Computed properties of LaNiGe2Si (I4mm)

The starting structure is a calculated one from the Open Quantum Materials Database.

We optimised the atoms and lattice with plane-wave r2SCAN in our DFT code, keeping the symmetry. For comparison we relaxed it with PBEsol (our DFT code).

Computing times, on virtual CPUs of a shared AMD EPYC server
Method | k-points | One run
r2SCAN (our DFT code) | 9×9×9 | 40 s on 1 CPU
PBEsol (our DFT code) | 9×9×9 | 30 s on 1 CPU
MS0 (VASP) | 9×9×9 | not given
r2SCAN+rVV10 (our DFT code) | 9×9×9 | 37 s on 1 CPU
HSE06 (our DFT code) | 7×7×7 | 50 s on 4 CPUs
One run is the wall time to compute the 5-atom cell from scratch, at fixed geometry with those k-points, plus any analysis of its bands, orbitals and charges, which differs between methods.

The properties listed below are for a state with no moment on Ni. The plasma energy is the unscreened one, from the bands' slopes on the Fermi surface, which was sampled on a fine grid of its own, and not on the k-mesh. It is not the plasmon's energy, which is shifted by transitions between bands. Among metals that have been measured, Drude fits to optical data mostly come within 10% of such values for simple and noble metals. They are up to about 40% lower for transition metals and their compounds, and lower still for strongly correlated ones. The mean over directions is a root mean square, and can be far from the value in any one direction: here the values in the basal plane and along c differ by a factor of up to 2.0. The resistivity is only the part that phonons cause in a perfect, ordered crystal, by the Boltzmann equation with harmonic phonons and no thermal expansion. In tests, half of 74 compounds measured 1.1 to 2 times r2SCAN's value, or 1.2 to 2.1 times PBEsol's, in part from their defects. A quarter measured more, carbides often several times as much, and a few about a third less than was computed. The mean over directions is the inverse of the mean conductivity, and is near a polycrystal's value.

The crystal is tetragonal (I4mm). Its primitive cell in POSCAR format:
LaNiGe2Si
1.0
-4.3599 0 0
0 4.3599 0
2.18 -2.18 -4.7726
Si Ni Ge La
1 1 2 1
Direct
0.4114 0.4114 0.8228
0.6494 0.6494 0.2988
0.7559 0.2559 0.5118
0.2559 0.7559 0.5118
0.9993 0.9993 0.9987

Property | Method and value
Formation energy (eV/atom) | r2SCAN gives −0.643, PBEsol gives −0.712
Volume per atom (Å³) | r2SCAN gives 18.14, PBEsol gives 17.70
Resistivity from phonons at 300 K (mean over directions), in μΩ cm | r2SCAN gives 13.6, PBEsol gives 12.4
Drude plasma energy (mean over directions), in eV | r2SCAN gives 4.68, PBEsol gives 4.60

It has no band gap in r2SCAN. It has none in HSE06 either.

At 0 K, r2SCAN finds no imaginary vibration in a supercell of 135 atoms.